Relaxed structures: ReO3

Biaxial strain was applied to ReO3 in the (0001) plane. Positive strain is tensile. The atoms and the rest of the lattice relaxed, so that the only stress is the imposed one.

ReO3 (P6322), -3% biaxial strain in the (0001) plane, relaxed in PBEsol:
{"group": "P6_322", "cell": {"a": 4.702, "c": 4.545}, "sites": [["O", "6g", 0, 0.367, 0], ["Re", "2c", "1/3", "2/3", 0.25]]}

ReO3 (P6322), -1.5% biaxial strain in the (0001) plane, relaxed in PBEsol:
{"group": "P6_322", "cell": {"a": 4.775, "c": 4.494}, "sites": [["O", "6g", 0, 0.3709, 0], ["Re", "2c", "1/3", "2/3", 0.25]]}

ReO3 (P6322), +1.5% biaxial strain in the (0001) plane, relaxed in PBEsol:
{"group": "P6_322", "cell": {"a": 4.92, "c": 4.398}, "sites": [["O", "6g", 0, 0.3779, 0], ["Re", "2c", "1/3", "2/3", 0.25]]}

ReO3 (P6322), +3% biaxial strain in the (0001) plane, relaxed in PBEsol:
{"group": "P6_322", "cell": {"a": 4.993, "c": 4.352}, "sites": [["O", "6g", 0, 0.3811, 0], ["Re", "2c", "1/3", "2/3", 0.25]]}

ReO3 (P6322), +3% biaxial strain in the (0001) plane, other dimensions held, relaxed in PBEsol:
{"group": "P6_322", "cell": {"a": 4.993, "c": 4.445}, "sites": [["O", "6g", 0, 0.3849, 0], ["Re", "2c", "1/3", "2/3", 0.25]]}
